Relaxed structures: WMo3P6Sb2

In WMo3P6Sb2, every Mo atom was replaced by Cr, Re or Os. Each began in the structure of WMo3P6Sb2, and the atoms and the lattice relaxed within its symmetry.

WCr3P6Sb2 (Cm), relaxed in PBEsol:
{"group": "Cm", "cell": {"a": 11.308, "b": 3.073, "c": 10.138, "beta": 91.81}, "sites": [["Cr", "2a", 0.0877, 0, 0.2519], ["Cr", "2a", 0.4134, 0.5, 0.9941], ["Cr", "2a", 0.4173, 0.5, 0.4865], ["P", "2a", 0.0631, 0.5, 0.0645], ["P", "2a", 0.0656, 0.5, 0.5561], ["P", "2a", 0.1979, 0.5, 0.3949], ["P", "2a", 0.1996, 0.5, 0.9047], ["P", "2a", 0.4355, 0, 0.828], ["P", "2a", 0.445, 0, 0.3215], ["Sb", "2a", 0.2914, 0, 0.1474], ["Sb", "2a", 0.2968, 0, 0.6391], ["W", "2a", 0.0868, 0, 0.7534]]}

WRe3P6Sb2 (Cm), unstable to distortion according to a learned potential, relaxed in PBEsol:
{"group": "Cm", "cell": {"a": 11.48, "b": 3.111, "c": 10.754, "beta": 90.72}, "sites": [["P", "2a", 0.0527, 0.5, 0.9464], ["P", "2a", 0.0658, 0.5, 0.435], ["P", "2a", 0.192, 0.5, 0.0997], ["P", "2a", 0.2009, 0.5, 0.5902], ["P", "2a", 0.4349, 0, 0.1887], ["P", "2a", 0.4503, 0, 0.685], ["Re", "2a", 0.1055, 0, 0.7213], ["Re", "2a", 0.4031, 0.5, 0.0241], ["Re", "2a", 0.4139, 0.5, 0.5164], ["Sb", "2a", 0.2943, 0, 0.3565], ["Sb", "2a", 0.2985, 0, 0.8506], ["W", "2a", 0.0883, 0, 0.244]]}

WOs3P6Sb2 (Cm), unstable to distortion according to a learned potential, relaxed in PBEsol:
{"group": "Cm", "cell": {"a": 11.1, "b": 3.379, "c": 10.322, "beta": 90.49}, "sites": [["Os", "2a", 0.109, 0, 0.7095], ["Os", "2a", 0.401, 0.5, 0.0302], ["Os", "2a", 0.4238, 0.5, 0.5087], ["P", "2a", 0.0463, 0.5, 0.945], ["P", "2a", 0.0691, 0.5, 0.4342], ["P", "2a", 0.1885, 0.5, 0.1049], ["P", "2a", 0.207, 0.5, 0.5942], ["P", "2a", 0.427, 0, 0.1803], ["P", "2a", 0.4571, 0, 0.6783], ["Sb", "2a", 0.2945, 0, 0.3651], ["Sb", "2a", 0.2977, 0, 0.8571], ["W", "2a", 0.0791, 0, 0.2506]]}

WOs3P6Sb2 (Cm), held on the lattice of WMo3P6Sb2, relaxed in r2SCAN:
{"group": "Cm", "cell": {"a": 11.729, "b": 3.222, "c": 10.437, "beta": 91.96}, "sites": [["Os", "2a", 0.1187, 0, 0.2663], ["Os", "2a", 0.4066, 0.5, 0.9717], ["Os", "2a", 0.4072, 0.5, 0.4988], ["P", "2a", 0.0558, 0.5, 0.0559], ["P", "2a", 0.0588, 0.5, 0.5634], ["P", "2a", 0.1858, 0.5, 0.9005], ["P", "2a", 0.1993, 0.5, 0.402], ["P", "2a", 0.4285, 0, 0.8159], ["P", "2a", 0.4659, 0, 0.3242], ["Sb", "2a", 0.2853, 0, 0.6428], ["Sb", "2a", 0.3108, 0, 0.1499], ["W", "2a", 0.0774, 0, 0.7506]]}

WOs3P6Sb2 (Cm), held on the lattice of WMo3P6Sb2, relaxed in PBEsol:
{"group": "Cm", "cell": {"a": 11.638, "b": 3.192, "c": 10.345, "beta": 92.27}, "sites": [["Os", "2a", 0.1174, 0, 0.2633], ["Os", "2a", 0.4052, 0.5, 0.971], ["Os", "2a", 0.4074, 0.5, 0.4978], ["P", "2a", 0.058, 0.5, 0.0608], ["P", "2a", 0.0601, 0.5, 0.5634], ["P", "2a", 0.1883, 0.5, 0.9024], ["P", "2a", 0.2023, 0.5, 0.4024], ["P", "2a", 0.4279, 0, 0.8142], ["P", "2a", 0.4652, 0, 0.3245], ["Sb", "2a", 0.282, 0, 0.6416], ["Sb", "2a", 0.3092, 0, 0.1488], ["W", "2a", 0.077, 0, 0.7518]]}
